Relaxed structures: Bi2SiO5

In Bi2SiO5, a fraction x of the Si atoms was replaced by Ge. Every composition used one cell of 16 atoms with 2 of these sites, and the atoms and the lattice relaxed.

Bi4SiGeO10 (Cm), relaxed in PBEsol (VASP):
{"group": "Cm", "cell": {"a": 5.489, "b": 15.42, "c": 5.343, "beta": 90.0}, "sites": [["Bi", "4b", 0.2175, 0.1662, 0.9904], ["Bi", "4b", 0.2729, 0.3326, 0.4915], ["Ge", "2a", 0.3203, 0, 0.4545], ["O", "2a", 0.0799, 0.5, 0.2468], ["O", "2a", 0.4401, 0, 0.7668], ["O", "4b", 0.0037, 0.2507, 0.723], ["O", "4b", 0.1755, 0.0988, 0.4131], ["O", "4b", 0.3296, 0.4094, 0.9074], ["O", "4b", 0.4877, 0.2497, 0.2219], ["Si", "2a", 0.1859, 0.5, 0.9532]]}

Bi2GeO5 (Cmc21), relaxed in r2SCAN (VASP):
{"group": "Cmc2_1", "cell": {"a": 15.733, "b": 5.522, "c": 5.4}, "sites": [["Bi", "8b", 0.1684, 0.2203, 0.006], ["Ge", "4a", 0, 0.3135, 0.5453], ["O", "4a", 0, 0.4149, 0.2298], ["O", "8b", 0.0962, 0.1687, 0.5971], ["O", "8b", 0.2487, 0.0124, 0.2803]]}

Bi2GeO5 (Cmc21), relaxed in PBEsol (VASP):
{"group": "Cmc2_1", "cell": {"a": 15.652, "b": 5.504, "c": 5.352}, "sites": [["Bi", "8b", 0.1682, 0.2232, 0.0149], ["Ge", "4a", 0, 0.3141, 0.5399], ["O", "4a", 0, 0.4042, 0.2151], ["O", "8b", 0.0975, 0.1736, 0.5961], ["O", "8b", 0.2494, 0.4929, 0.7825]]}
